TaW2N3 (P-62m)

The starting structure is that of WN (P-6m2), with 1/3 of the W replaced by Ta in one ordered arrangement.

We optimised the atoms and lattice with plane-wave PBEsol in Quantum ESPRESSO, keeping the symmetry. For comparison we relaxed it with the machine-learned potential PET-OMat-S.

Computing times, on virtual CPUs of a shared server
Method | k-points | One run
PBEsol (Quantum ESPRESSO) | 9×9×13 | 76 s on 6 CPUs
PET-OMat-S | n/a | under 1 s on 1 CPU
One run is the wall time to compute the 6-atom cell from scratch, at fixed geometry with those k-points, plus any analysis of its bands, orbitals and charges, which differs between methods.

The density of states is a broadened average over interpolated bands, and can be 20% or more from the value at the Fermi level itself.

The crystal is hexagonal (P-62m). Its primitive cell in POSCAR format:
TaW2N3
1.0
4.9786 0 0
-2.4893 4.3116 0
0 0 2.8644
N Ta W
3 1 2
Direct
0.6658 0 0
0.3342 0.3342 0
0 0.6658 0
0 0 0.5
0.3333 0.6667 0.5
0.6667 0.3333 0.5

Property | PBEsol | PET-OMat-S
Formation energy (eV/atom) | −0.657 | −0.559
Volume per atom (Å³) | 10.25 | 10.59
Bulk modulus (GPa) | n/a | 353
Density of states at E_F (states/eV per atom) | 0.46 | n/a

It has no band gap in PBEsol, and the states at the Fermi level are mainly W d. With 11×11×17 k-points in place of 9×9×13, PBEsol gives a density of states at E_F of 0.42 states/eV per atom.

At 0 K, PET-OMat-S finds no imaginary vibration in a supercell of 48 atoms.